Relaxed structures: Ca2La3Sn3

One point defect at a time was put into Ca2La3Sn3: Ca vacancy; Sn vacancy. The perfect cell has 32 atoms. Its lattice was held, and the atoms relaxed.

Ca2La3Sn3 (P63/mcm), relaxed in r2SCAN:
{"group": "P6_3/mcm", "cell": {"a": 9.46, "c": 6.933}, "sites": [["Ca", "4d", "1/3", "2/3", 0], ["La", "6g", 0, 0.2681, 0.25], ["Sn", "6g", 0, 0.3816, 0.75]]}

Ca2La3Sn3 (P63/mcm), relaxed in PBEsol:
{"group": "P6_3/mcm", "cell": {"a": 9.341, "c": 6.745}, "sites": [["Ca", "4d", "1/3", "2/3", 0], ["La", "6g", 0, 0.2618, 0.25], ["Sn", "6g", 0, 0.3864, 0.75]]}

Ca2La3Sn3 (P63/mcm), relaxed in r2SCAN+rVV10:
{"group": "P6_3/mcm", "cell": {"a": 9.42, "c": 6.883}, "sites": [["Ca", "4d", "1/3", "2/3", 0], ["La", "6g", 0, 0.2661, 0.25], ["Sn", "6g", 0, 0.3832, 0.75]]}

A neutral Ca vacancy in Ca2La3Sn3 (P63/mcm), 32-atom cell, relaxed in r2SCAN:
{"group": "P312", "cell": {"a": 9.46, "c": 13.867}, "sites": [["Ca", "1d", "1/3", "2/3", 0.5], ["Ca", "1e", "2/3", "1/3", 0], ["Ca", "1f", "2/3", "1/3", 0.5], ["Ca", "2h", "1/3", "2/3", 0.2389], ["Ca", "2i", "2/3", "1/3", 0.2518], ["La", "6l", 0.011, 0.305, 0.1164], ["La", "6l", 0.2762, 0, 0.6266], ["Sn", "6l", 0.0018, 0.3789, 0.3737], ["Sn", "6l", 0.3665, 0.014, 0.8698]]}

A neutral Ca vacancy in Ca2La3Sn3 (P63/mcm), 32-atom cell, relaxed in PBEsol:
{"group": "P312", "cell": {"a": 9.341, "c": 13.489}, "sites": [["Ca", "1d", "1/3", "2/3", 0.5], ["Ca", "1e", "2/3", "1/3", 0], ["Ca", "1f", "2/3", "1/3", 0.5], ["Ca", "2h", "1/3", "2/3", 0.2357], ["Ca", "2i", "2/3", "1/3", 0.252], ["La", "6l", 0.0002, 0.2739, 0.6266], ["La", "6l", 0.0102, 0.3005, 0.1173], ["Sn", "6l", 0.0015, 0.3804, 0.3735], ["Sn", "6l", 0.3692, 0.0133, 0.8701]]}

A neutral Ca vacancy in Ca2La3Sn3 (P63/mcm), 32-atom cell, relaxed in r2SCAN+rVV10:
{"group": "P312", "cell": {"a": 9.42, "c": 13.766}, "sites": [["Ca", "1d", "1/3", "2/3", 0.5], ["Ca", "1e", "2/3", "1/3", 0], ["Ca", "1f", "2/3", "1/3", 0.5], ["Ca", "2h", "1/3", "2/3", 0.2382], ["Ca", "2i", "2/3", "1/3", 0.252], ["La", "6l", 0, 0.2747, 0.6264], ["La", "6l", 0.011, 0.3038, 0.1166], ["Sn", "6l", 0.0018, 0.3798, 0.3737], ["Sn", "6l", 0.3674, 0.014, 0.8699]]}

A neutral Sn vacancy in Ca2La3Sn3 (P63/mcm), 32-atom cell, relaxed in r2SCAN:
{"group": "Amm2", "cell": {"a": 13.867, "b": 16.385, "c": 9.46}, "sites": [["Ca", "8f", 0.1275, 0.1703, 0.4978], ["Ca", "8f", 0.3749, 0.1671, 0.5002], ["La", "2a", 0, 0, 0.2509], ["La", "2b", 0.5, 0, 0.2668], ["La", "4c", 0.257, 0, 0.7402], ["La", "4d", 0, 0.1281, 0.8751], ["La", "4e", 0.5, 0.1321, 0.87], ["La", "8f", 0.2492, 0.1288, 0.1289], ["Sn", "2b", 0.5, 0, 0.6179], ["Sn", "4c", 0.2433, 0, 0.3895], ["Sn", "4d", 0, 0.1945, 0.1927], ["Sn", "4e", 0.5, 0.1915, 0.1933], ["Sn", "8f", 0.2491, 0.1928, 0.8054]]}

A neutral Sn vacancy in Ca2La3Sn3 (P63/mcm), 32-atom cell, relaxed in PBEsol:
{"group": "Amm2", "cell": {"a": 13.489, "b": 16.179, "c": 9.341}, "sites": [["Ca", "8f", 0.1251, 0.167, 0.5005], ["Ca", "8f", 0.3733, 0.1687, 0.498], ["La", "2a", 0, 0, 0.2646], ["La", "2b", 0.5, 0, 0.2503], ["La", "4c", 0.244, 0, 0.7425], ["La", "4d", 0, 0.1308, 0.8708], ["La", "4e", 0.5, 0.1278, 0.8732], ["La", "8f", 0.2506, 0.1284, 0.1286], ["Sn", "2a", 0, 0, 0.6158], ["Sn", "4c", 0.2548, 0, 0.3903], ["Sn", "4d", 0, 0.1928, 0.1942], ["Sn", "4e", 0.5, 0.195, 0.1924], ["Sn", "8f", 0.2513, 0.1939, 0.8052]]}

A neutral Sn vacancy in Ca2La3Sn3 (P63/mcm), 32-atom cell, relaxed in r2SCAN+rVV10:
{"group": "Amm2", "cell": {"a": 13.766, "b": 16.315, "c": 9.42}, "sites": [["Ca", "8f", 0.1251, 0.1671, 0.5002], ["Ca", "8f", 0.3726, 0.1699, 0.498], ["La", "2a", 0, 0, 0.2652], ["La", "2b", 0.5, 0, 0.2512], ["La", "4c", 0.2432, 0, 0.7414], ["La", "4d", 0, 0.1313, 0.8707], ["La", "4e", 0.5, 0.1276, 0.8746], ["La", "8f", 0.2506, 0.1283, 0.1284], ["Sn", "2a", 0, 0, 0.6166], ["Sn", "4c", 0.2565, 0, 0.3903], ["Sn", "4d", 0, 0.1922, 0.1939], ["Sn", "4e", 0.5, 0.1947, 0.1927], ["Sn", "8f", 0.2509, 0.1934, 0.805]]}
